Magnetic moments of Er3Mn6Ge2 (Im-3m)

The starting structure is that of Tm3Ni6Si2 (Im-3m), with Tm replaced by Er, Ni replaced by Mn, and Si replaced by Ge.

VASP relaxed the atoms and the lattice in PBE, with PBE PAW potentials (Mn_pv, Ge_d, Er_3), a 520 eV cutoff, Gaussian smearing of 0.1 eV and 4×4×4 k-points along the computed cell's own vectors. The spins are collinear and spin–orbit coupling is left out, so no moment has an orbital part. An atom's moment is the part within a sphere round it, so the atoms' moments needn't add up to the cell's. In a test, such moments on V to Ni lay typically 0.2 to 0.4 μB from measured ordered moments. In a test, a search of spin orders like the one below ended with antiparallel spins for three in four known antiferromagnets, and with parallel ones for seven in eight ferromagnets.

Computing times, on virtual CPUs of a shared server
Method | k-points | Work | Runs | Total CPU time
PBE (VASP) | 4×4×4 | 1 cell of 22 atoms, relaxed | 6 | 6.1 h
A total includes any relaxation, mostly from another method's geometry, and further runs for band edges, spin states, other properties or references, whose cells and meshes can differ.

The 4f electrons of Er are frozen in the core, as in Er³⁺, so no computed moment includes theirs. By Hund's rules the free ion has 9 μB, from spin and orbit together, and a crystal's field can lower that. The PBE formation energy is against the pure elements, each relaxed by the same method, and has no fitted corrections. In a test on known compounds, such values lay typically 0.05 eV per atom from measured enthalpies, and over 0.18 in one case of ten. It doesn't show whether the crystal is stable against other compounds.

The crystal is cubic, Im-3m (No. 229), with a = 9.046 Å. These and the sites are of the conventional cell, and the computed one has 22 atoms.

Element | Site | Position | Spin moment in PBE, without the 4f electrons of Er (μB)
Mn | 24h | 0, 0.3490, 0.3490 | 2.56
Ge | 8c | 1/4, 1/4, 1/4 | −0.09
Er | 12e | 0, 0, 0.2699 | −0.06

Net spin moment of the 22-atom cell, without the 4f electrons of Er: PBE gives 30.98 μB
Formation energy: PBE gives −0.164 eV/atom
Volume: PBE gives 16.82 Å³ per atom

In PBE the state given has parallel spins, and no gap or one of under 0.1 eV. Its spins started with sizes of 4 μB on Mn. The crystal was first relaxed from a start with parallel spins, and two other patterns of signs were then tried at that geometry. The first state is the one given. The nearest other had antiparallel spins that don't cancel, with a net moment of 25.46 μB for this cell, and lay 1 meV per atom of Mn above it. So small a difference leaves the true order open. The relaxation kept the symmetry of the atoms and their starting spins. Any distortions of under 0.02 Å were then averaged out.